AlZrSiN (P63mc)

This crystal was modelled from AlTiSiN (P63mc; itself made from Ti2AlN by substitution) by replacing Ti by Zr.

The geometry is from r2SCAN (our DFT code, 500 eV cutoff) under symmetry constraints. Single-point runs followed with the hybrid HSE06 (our DFT code). Values from PBEsol (our DFT code) and the machine-learned potential MACE-MPA-0 follow a separate relaxation.

Computing times, on virtual CPUs of a shared AMD EPYC server
Method | k-points | One run
r2SCAN (our DFT code) | 14×14×3 | 48 s on 1 CPU
PBEsol (our DFT code) | 14×14×3 | 18 s on 1 CPU
MS2 (GPAW) | 14×14×3 | not given
SCAN+rVV10 (VASP) | 14×14×3 | not given
HSE06 (our DFT code) | 11×11×3 | 36 s on 4 CPUs
HISS (our DFT code) | 11×11×3 | 39 s on 4 CPUs
MACE-MPA-0 | n/a | under 1 s on 1 CPU
One run is the wall time to compute the 8-atom cell from scratch, at fixed geometry with those k-points, plus any analysis of its bands, orbitals and charges, which differs between methods.

HSE06 tends to make a metal's bands too wide and its moments too large, so a GGA is often nearer to measurement. The density of states is a broadened average over interpolated bands, and can be 20% or more from the value at the Fermi level itself.

The crystal is hexagonal, P63mc (No. 186), with a = 2.932 Å, c = 14.519 Å. Its sites are N 2a (0, 0, 0.0254); Al 2b (2/3, 1/3, 0.2348); Si 2b (1/3, 2/3, 0.0895); Zr 2b (1/3, 2/3, 0.4003).

Method | Formation energy (eV/atom) | Volume per atom (Å³) | Density of states at E_F (states/eV per atom) | Highest phonon at Γ (cm⁻¹)
r2SCAN | −0.329 | 13.51 | 0.55 | n/a
HSE06 | n/a | n/a | 0.47 | n/a
PBEsol | −0.411 | 13.38 | 0.57 | 516
MACE-MPA-0 | −0.344 | 13.96 | n/a | 421

It has no band gap in r2SCAN. It has none in HSE06 or HISS either.

At 0 K, PBEsol finds an imaginary vibration in a supercell of 400 atoms, which may only come from too few k-points.